Computed properties of Co4Ag3In3Sn2 (R3m)

Co4Ag3In3Sn2 was modelled from Au4Ag3In3Sn2 (R3m; itself made from AuIn2 by substitution) by replacing Au by Co.

The DFT code relaxed the cell in PBEsol, with the DFT code's soft PAW datasets, plane waves to 420 eV, Gaussian smearing of 0.1 eV. A copy was also relaxed with the machine-learned potential PET-OMat-S.

Computing times, on virtual CPUs of a shared AMD EPYC server
Method | k-points | One run
PBEsol | 8×8×8 | 2.3 min on 4 CPUs
r2SCAN | 8×8×8 | 3.3 min on 4 CPUs
PET-OMat-S | n/a | under 1 s on 1 CPU
One run is the wall time to compute the 12-atom cell from scratch, at fixed geometry with those k-points, plus any analysis of its bands, orbitals and charges, which differs between methods.

The density of states is a broadened average over interpolated bands, and can be 20% or more from the value at the Fermi level itself. Bulk Co4Ag3In3Sn2 was computed with parallel spins. At its relaxed geometry under PBEsol, the lower of two antiparallel starts ends about 20 meV per magnetic atom lower, so the moment, gap and stability given are not the ground state's.

The crystal is trigonal, R3m (No. 160, hexagonal axes), with a = 4.267 Å, c = 41.387 Å. Its sites are Ag 3a (0, 0, 0.4387), 3a (0, 0, 0.5611), 3a (0, 0, 0.1880); In 3a (0, 0, 0.8133), 3a (0, 0, 0.3111), 3a (0, 0, 0.9336); Sn 3a (0, 0, 0.0668), 3a (0, 0, 0.6867); Co 3a (0, 0, 0.0025), 3a (0, 0, 0.7485), 3a (0, 0, 0.5001), 3a (0, 0, 0.2496).

Property | PBEsol | PET-OMat-S
Formation energy (eV/atom) | 0.245 | 0.236
Spin moment per atom (μB) | 0.06 | n/a
Volume per atom (Å³) | 18.13 | 19.17
Bulk modulus (GPa) | n/a | 83
Density of states within 0.4 eV of E_F (states/eV per atom) | 0.98 | n/a

It has no band gap in PBEsol, and the states at the Fermi level are mainly Co d.

At 0 K, PET-OMat-S finds no imaginary vibration in a supercell of 48 atoms. In PBEsol it is unstable against its elements.